Crystal record: Sb3InO4Se2 (Amm2)

This crystal was modelled from Bi3InO4Se2 (Amm2; itself made from Bi2O2Se by substitution) by replacing Bi by Sb.

How was it computed?
PBEsol: plane-wave DFT (VASP), gave the structure
MACE-MPA-0: machine-learned potential, relaxed for itself

Computing times, on virtual CPUs of a shared server
Method | k-points | One run
PBEsol (VASP) | 6×6×6 | 3.5 min on 2 CPUs
MACE-MPA-0 | n/a | 1.1 s on 1 CPU
One run is the wall time to compute the 10-atom cell from scratch, at fixed geometry with those k-points, plus any analysis of its bands, orbitals and charges, which differs between methods.

A machine-learned potential finds that this structure, once disturbed, distorts and gains at least 36 meV per atom. The density of states is a broadened average over interpolated bands, and can be 20% or more from the value at the Fermi level itself.

Where are the atoms?
The crystal is orthorhombic (Amm2). Its primitive cell in extended XYZ format, in Å:
10
Lattice="5.2387 0 0 0 2.6199 6.0345 0 -2.6199 6.0345" pbc="T T T"
O 3.923 -1.306 9.032
O 3.923 1.306 9.032
O 1.315 1.306 9.032
O 1.315 -1.306 9.032
Se 0 0 11.834
Se 2.619 0 5.79
In 0 0 4.436
Sb 0 0 7.959
Sb 2.619 0 1.905
Sb 2.619 0 10.395

What does the calculation predict?
Method | Formation energy (eV/atom) | Volume per atom (Å³) | Density of states at E_F (states/eV per atom)
PBEsol | −1.030 | 16.56 | 0.09
MACE-MPA-0 | −1.031 | 17.12 | n/a

It has no band gap in PBEsol, and the states at the Fermi level are mainly Se p and Sb s.

What is known of its stability?
At 0 K, MACE-MPA-0 finds a vibration that is very soft or unstable.